Relaxed structures: BaZnGa2Al

One point defect at a time was put into BaZnGa2Al: Al-on-Zn antisite; Al interstitial; O interstitial. The perfect cell has 25 atoms. Its lattice was held, and the atoms relaxed.

A neutral Al-on-Zn antisite in BaZnGa2Al (I-4m2), 25-atom cell, relaxed in r2SCAN:
{"group": "I-4", "cell": {"a": 9.956, "c": 11.146}, "sites": [["Al", "2c", 0, 0.5, 0.25], ["Al", "2d", 0, 0.5, 0.75], ["Al", "8g", 0.0997, 0.1997, 0.2498], ["Ba", "2a", 0, 0, 0], ["Ba", "8g", 0.1002, 0.7005, 0.5015], ["Ga", "4e", 0, 0, 0.3808], ["Ga", "8g", 0.0997, 0.7, 0.8796], ["Ga", "8g", 0.1009, 0.7015, 0.1183], ["Zn", "8g", 0.1006, 0.1993, 0.7492]]}

A neutral Al-on-Zn antisite in BaZnGa2Al (I-4m2), 25-atom cell, relaxed in PBEsol:
{"group": "I-4", "cell": {"a": 9.861, "c": 11.008}, "sites": [["Al", "2c", 0, 0.5, 0.25], ["Al", "2d", 0, 0.5, 0.75], ["Al", "8g", 0.0997, 0.1996, 0.2499], ["Ba", "2a", 0, 0, 0], ["Ba", "8g", 0.1, 0.7003, 0.5012], ["Ga", "4e", 0, 0, 0.3817], ["Ga", "8g", 0.0999, 0.7001, 0.8803], ["Ga", "8g", 0.1014, 0.7024, 0.1173], ["Zn", "8g", 0.1002, 0.1994, 0.7491]]}

A neutral Al interstitial in BaZnGa2Al (I-4m2), 25-atom cell, relaxed in r2SCAN:
26
Lattice="6.6785 2.2262 -5.573 2.2262 -6.6785 -5.573 -6.6785 -2.2262 -5.573" pbc="T T T"
Zn 0.038 -6.615 -14.062
Al 2.226 -4.452 -14.082
Ga 2.165 -6.62 -12.612
Ba 4.493 -4.463 -11.262
Ba -0.041 -4.441 -11.262
Ba -0.006 -0.47 -11.248
Ga -2.2 -6.7 -9.933
Ga 2.177 -6.636 -9.906
Ga 2.276 -2.268 -9.906
Ga 6.653 -2.204 -9.933
Ga -2.226 -2.226 -9.756
Al 0.02 -6.632 -8.464
Zn -2.264 -4.515 -8.489
Al 4.432 -2.273 -8.464
Zn 2.15 0.018 -8.524
Al 2.226 -4.452 -8.42
Al 0.063 -2.232 -8.397
Ga 4.452 0 -7.169
Ga -4.391 -4.511 -7.039
Ga 4.507 -4.465 -6.986
Ga -0.055 -4.44 -6.986
Zn 2.226 -4.452 -5.683
Ba -2.226 -2.226 -5.673
Ba 2.233 -1.756 -5.675
Zn 0.076 -2.244 -2.951
Al 2.163 0.006 -2.824

A neutral Al interstitial in BaZnGa2Al (I-4m2), 25-atom cell, relaxed in PBEsol:
26
Lattice="6.615 2.205 -5.5039 2.205 -6.615 -5.5039 -6.615 -2.205 -5.5039" pbc="T T T"
Zn 0.044 -6.561 -13.903
Al 2.205 -4.41 -13.902
Ga 2.145 -6.556 -12.44
Ba -0.032 -4.399 -11.116
Ba 4.442 -4.421 -11.116
Ba 0.005 -0.455 -11.11
Ga -2.165 -6.635 -9.815
Ga 2.154 -6.586 -9.797
Ga 2.256 -2.234 -9.797
Ga 6.575 -2.185 -9.815
Ga -2.205 -2.205 -9.681
Zn -2.249 -4.464 -8.399
Zn 2.139 0.018 -8.41
Al 0.02 -6.578 -8.344
Al 2.205 -4.41 -8.327
Al 0.055 -2.203 -8.299
Al 4.39 -2.242 -8.344
Ga 4.41 0 -7.031
Ga -4.35 -4.469 -6.936
Ga -0.085 -4.395 -6.896
Ga 4.495 -4.425 -6.896
Zn 2.205 -4.41 -5.627
Ba -2.205 -2.205 -5.602
Ba 2.2 -1.75 -5.606
Zn 0.066 -2.223 -2.906
Al 2.15 -0.002 -2.796

A neutral O interstitial in BaZnGa2Al (I-4m2), 25-atom cell, relaxed in r2SCAN:
26
Lattice="6.6785 2.2262 -5.573 2.2262 -6.6785 -5.573 -6.6785 -2.2262 -5.573" pbc="T T T"
Ba 2.25 -6.664 -16.689
Zn 0.058 -6.657 -13.889
Al 2.293 -4.493 -13.862
Ga -2.141 -6.778 -12.374
Ba 4.604 -4.465 -11.182
Ba 0.103 -4.496 -11.065
Ga -2.14 -2.199 -9.765
Ga 2.327 -2.192 -9.801
Ga -2.144 -6.633 -9.706
Ga 2.334 -6.623 -9.736
Ga 6.735 -2.141 -9.67
Al 0.106 -7.039 -8.408
Zn 2.42 -4.349 -8.358
Al 0.12 -2.197 -8.357
Zn -2.228 -4.35 -8.334
Al 4.513 -2.419 -8.307
Zn 2.35 -0.025 -8.311
O 0.111 -6.176 -6.892
Ga 4.545 -0.301 -6.863
Ga -4.387 -4.489 -6.85
Ga 0.055 -4.292 -6.767
Ga 0.091 -0.038 -6.849
Ba -2.153 -2.24 -5.542
Ba 2.299 -2.236 -5.481
Zn 0.045 -2.186 -2.702
Al 2.319 -0.046 -2.73

A neutral O interstitial in BaZnGa2Al (I-4m2), 25-atom cell, relaxed in PBEsol:
26
Lattice="6.615 2.205 -5.5039 2.205 -6.615 -5.5039 -6.615 -2.205 -5.5039" pbc="T T T"
Ba 2.246 -6.6 -16.469
Zn 0.058 -6.594 -13.718
Al 2.272 -4.446 -13.69
Ga -2.117 -6.707 -12.209
Ba 4.544 -4.423 -11.033
Ba 0.103 -4.443 -10.939
Ga -2.123 -2.172 -9.656
Ga 2.305 -2.17 -9.687
Ga -2.127 -6.56 -9.598
Ga 2.316 -6.559 -9.631
Ga 6.672 -2.12 -9.564
Al 0.105 -6.941 -8.329
Al 0.112 -2.178 -8.26
Zn -2.175 -4.314 -8.231
Zn 2.362 -4.319 -8.24
Al 4.465 -2.391 -8.212
Zn 2.327 -0.019 -8.208
Ga -4.343 -4.443 -6.764
Ga 4.499 -0.283 -6.763
Ga 0.084 -0.042 -6.758
O 0.108 -6.178 -6.748
Ga 0.069 -4.271 -6.692
Ba -2.128 -2.227 -5.475
Ba 2.273 -2.215 -5.417
Zn 0.044 -2.162 -2.672
Al 2.302 -0.038 -2.696
